Relaxed structures: MgZn3Se3Te

In MgZn3Se3Te, every Zn atom was replaced by Be or Hg. Each began in the structure of MgZn3Se3Te, and the atoms and the lattice relaxed within its symmetry.

MgZn3Se3Te (Pmm2), relaxed in r2SCAN (our DFT code):
{"group": "Pmm2", "cell": {"a": 4.141, "b": 4.143, "c": 11.674}, "sites": [["Mg", "1d", 0.5, 0.5, 0.7552], ["Se", "1b", 0, 0.5, 0.8847], ["Se", "1c", 0.5, 0, 0.1183], ["Se", "1c", 0.5, 0, 0.6255], ["Te", "1b", 0, 0.5, 0.3716], ["Zn", "1a", 0, 0, 0.0015], ["Zn", "1a", 0, 0, 0.5077], ["Zn", "1d", 0.5, 0.5, 0.2355]]}

MgZn3Se3Te (Pmm2), relaxed in LDA (Quantum ESPRESSO):
{"group": "Pmm2", "cell": {"a": 4.07, "b": 4.072, "c": 11.485}, "sites": [["Mg", "1d", 0.5, 0.5, 0.7553], ["Se", "1b", 0, 0.5, 0.8862], ["Se", "1c", 0.5, 0, 0.1186], ["Se", "1c", 0.5, 0, 0.6242], ["Te", "1b", 0, 0.5, 0.3712], ["Zn", "1a", 0, 0, 0.0022], ["Zn", "1a", 0, 0, 0.5074], ["Zn", "1d", 0.5, 0.5, 0.235]]}

MgZn3Se3Te (Pmm2), relaxed in TPSS (VASP):
{"group": "Pmm2", "cell": {"a": 4.157, "b": 4.159, "c": 11.697}, "sites": [["Mg", "1d", 0.5, 0.5, 0.7551], ["Se", "1b", 0, 0.5, 0.8841], ["Se", "1c", 0.5, 0, 0.1183], ["Se", "1c", 0.5, 0, 0.6259], ["Te", "1b", 0, 0.5, 0.3719], ["Zn", "1a", 0, 0, 0.001], ["Zn", "1a", 0, 0, 0.5078], ["Zn", "1d", 0.5, 0.5, 0.236]]}

MgZn3Se3Te (Pmm2), relaxed in rMS-RPBEl (VASP):
{"group": "Pmm2", "cell": {"a": 4.168, "b": 4.17, "c": 11.828}, "sites": [["Mg", "1d", 0.5, 0.5, 0.7548], ["Se", "1b", 0, 0.5, 0.885], ["Se", "1c", 0.5, 0, 0.1189], ["Se", "1c", 0.5, 0, 0.6245], ["Te", "1b", 0, 0.5, 0.3714], ["Zn", "1a", 0, 0, 0.0022], ["Zn", "1a", 0, 0, 0.5069], ["Zn", "1d", 0.5, 0.5, 0.2362]]}

MgBe3Se3Te (Pmm2), relaxed in PBEsol (our DFT code):
{"group": "Pmm2", "cell": {"a": 3.822, "b": 3.825, "c": 11.092}, "sites": [["Be", "1a", 0, 0, 0.014], ["Be", "1a", 0, 0, 0.496], ["Be", "1d", 0.5, 0.5, 0.2349], ["Mg", "1d", 0.5, 0.5, 0.755], ["Se", "1b", 0, 0.5, 0.9051], ["Se", "1c", 0.5, 0, 0.1249], ["Se", "1c", 0.5, 0, 0.6048], ["Te", "1b", 0, 0.5, 0.3653]]}

MgBe3Se3Te (Pmm2), relaxed in LDA (Quantum ESPRESSO):
{"group": "Pmm2", "cell": {"a": 3.789, "b": 3.792, "c": 10.988}, "sites": [["Be", "1a", 0, 0, 0.0138], ["Be", "1a", 0, 0, 0.4963], ["Be", "1d", 0.5, 0.5, 0.2346], ["Mg", "1d", 0.5, 0.5, 0.7551], ["Se", "1b", 0, 0.5, 0.9049], ["Se", "1c", 0.5, 0, 0.1247], ["Se", "1c", 0.5, 0, 0.6051], ["Te", "1b", 0, 0.5, 0.3654]]}

MgBe3Se3Te (Pmm2), relaxed in TPSS (VASP):
{"group": "Pmm2", "cell": {"a": 3.864, "b": 3.867, "c": 11.194}, "sites": [["Be", "1a", 0, 0, 0.0134], ["Be", "1a", 0, 0, 0.4964], ["Be", "1d", 0.5, 0.5, 0.235], ["Mg", "1d", 0.5, 0.5, 0.7551], ["Se", "1b", 0, 0.5, 0.9039], ["Se", "1c", 0.5, 0, 0.1245], ["Se", "1c", 0.5, 0, 0.6061], ["Te", "1b", 0, 0.5, 0.3657]]}

MgBe3Se3Te (Pmm2), relaxed in rMS-RPBEl (VASP):
{"group": "Pmm2", "cell": {"a": 3.879, "b": 3.882, "c": 11.233}, "sites": [["Be", "1a", 0, 0, 0.0136], ["Be", "1a", 0, 0, 0.496], ["Be", "1d", 0.5, 0.5, 0.2354], ["Mg", "1d", 0.5, 0.5, 0.7549], ["Se", "1b", 0, 0.5, 0.9038], ["Se", "1c", 0.5, 0, 0.1248], ["Se", "1c", 0.5, 0, 0.6058], ["Te", "1b", 0, 0.5, 0.3657]]}

MgHg3Se3Te (Pmm2), relaxed in r2SCAN (our DFT code):
{"group": "Pmm2", "cell": {"a": 4.424, "b": 4.432, "c": 12.283}, "sites": [["Hg", "1a", 0, 0, 0.5194], ["Hg", "1a", 0, 0, 0.9883], ["Hg", "1d", 0.5, 0.5, 0.2369], ["Mg", "1d", 0.5, 0.5, 0.7549], ["Se", "1b", 0, 0.5, 0.8644], ["Se", "1c", 0.5, 0, 0.1125], ["Se", "1c", 0.5, 0, 0.6452], ["Te", "1b", 0, 0.5, 0.3784]]}

MgHg3Se3Te (Pmm2), relaxed in PBEsol (our DFT code):
{"group": "Pmm2", "cell": {"a": 4.397, "b": 4.407, "c": 12.173}, "sites": [["Hg", "1a", 0, 0, 0.5186], ["Hg", "1a", 0, 0, 0.9892], ["Hg", "1d", 0.5, 0.5, 0.2369], ["Mg", "1d", 0.5, 0.5, 0.7547], ["Se", "1b", 0, 0.5, 0.8661], ["Se", "1c", 0.5, 0, 0.1132], ["Se", "1c", 0.5, 0, 0.6433], ["Te", "1b", 0, 0.5, 0.378]]}

MgHg3Se3Te (Pmm2), relaxed in LDA (Quantum ESPRESSO):
{"group": "Pmm2", "cell": {"a": 4.358, "b": 4.368, "c": 12.028}, "sites": [["Hg", "1a", 0, 0, 0.5198], ["Hg", "1a", 0, 0, 0.9887], ["Hg", "1d", 0.5, 0.5, 0.2359], ["Mg", "1d", 0.5, 0.5, 0.755], ["Se", "1b", 0, 0.5, 0.8656], ["Se", "1c", 0.5, 0, 0.1127], ["Se", "1c", 0.5, 0, 0.6443], ["Te", "1b", 0, 0.5, 0.3781]]}

MgHg3Se3Te (Pmm2), relaxed in TPSS (VASP):
{"group": "Pmm2", "cell": {"a": 4.468, "b": 4.48, "c": 12.424}, "sites": [["Hg", "1a", 0, 0, 0.5197], ["Hg", "1a", 0, 0, 0.9873], ["Hg", "1d", 0.5, 0.5, 0.2377], ["Mg", "1d", 0.5, 0.5, 0.7545], ["Se", "1b", 0, 0.5, 0.8631], ["Se", "1c", 0.5, 0, 0.1127], ["Se", "1c", 0.5, 0, 0.6459], ["Te", "1b", 0, 0.5, 0.3791]]}

MgHg3Se3Te (Pmm2), relaxed in rMS-RPBEl (VASP):
{"group": "Pmm2", "cell": {"a": 4.453, "b": 4.461, "c": 12.38}, "sites": [["Hg", "1a", 0, 0, 0.5165], ["Hg", "1a", 0, 0, 0.9897], ["Hg", "1d", 0.5, 0.5, 0.2389], ["Mg", "1d", 0.5, 0.5, 0.7543], ["Se", "1b", 0, 0.5, 0.8662], ["Se", "1c", 0.5, 0, 0.1143], ["Se", "1c", 0.5, 0, 0.6422], ["Te", "1b", 0, 0.5, 0.378]]}
